Relaxed structures: TiTaW3

In TiTaW3, every W atom was replaced by Nb or Re. Each began in the structure of TiTaW3, and the atoms and the lattice relaxed within its symmetry.

TiTaW3 (Fmm2), relaxed in PBEsol (VASP):
{"group": "Fmm2", "cell": {"a": 3.174, "b": 4.514, "c": 22.354}, "sites": [["Ta", "4a", 0, 0, 0.9999], ["Ti", "4a", 0, 0, 0.7995], ["W", "4a", 0, 0, 0.2001], ["W", "4a", 0, 0, 0.398], ["W", "4a", 0, 0, 0.6025]]}

TiTaNb3 (Fmm2), relaxed in PBEsol (VASP):
{"group": "Fmm2", "cell": {"a": 3.268, "b": 4.59, "c": 23.073}, "sites": [["Nb", "4a", 0, 0, 0.2014], ["Nb", "4a", 0, 0, 0.3987], ["Nb", "4a", 0, 0, 0.6007], ["Ta", "4a", 0, 0, 0.9992], ["Ti", "4a", 0, 0, 0.8]]}

TiTaRe3 (Fmm2), relaxed in PBEsol (VASP):
{"group": "Fmm2", "cell": {"a": 3.103, "b": 4.494, "c": 21.803}, "sites": [["Re", "4a", 0, 0, 0.2014], ["Re", "4a", 0, 0, 0.3974], ["Re", "4a", 0, 0, 0.6025], ["Ta", "4a", 0, 0, 0.9996], ["Ti", "4a", 0, 0, 0.7991]]}

TiTaNb3 (Fmm2), held on the lattice of TiTaW3, relaxed in r2SCAN (VASP):
{"group": "Fmm2", "cell": {"a": 3.196, "b": 4.547, "c": 22.513}, "sites": [["Nb", "4a", 0, 0, 0.202], ["Nb", "4a", 0, 0, 0.3978], ["Nb", "4a", 0, 0, 0.6012], ["Ta", "4a", 0, 0, 0.999], ["Ti", "4a", 0, 0, 0.8]]}

TiTaNb3 (Fmm2), held on the lattice of TiTaW3, relaxed in PBEsol (VASP):
{"group": "Fmm2", "cell": {"a": 3.174, "b": 4.514, "c": 22.355}, "sites": [["Nb", "4a", 0, 0, 0.2024], ["Nb", "4a", 0, 0, 0.3974], ["Nb", "4a", 0, 0, 0.6014], ["Ta", "4a", 0, 0, 0.9988], ["Ti", "4a", 0, 0, 0.7999]]}
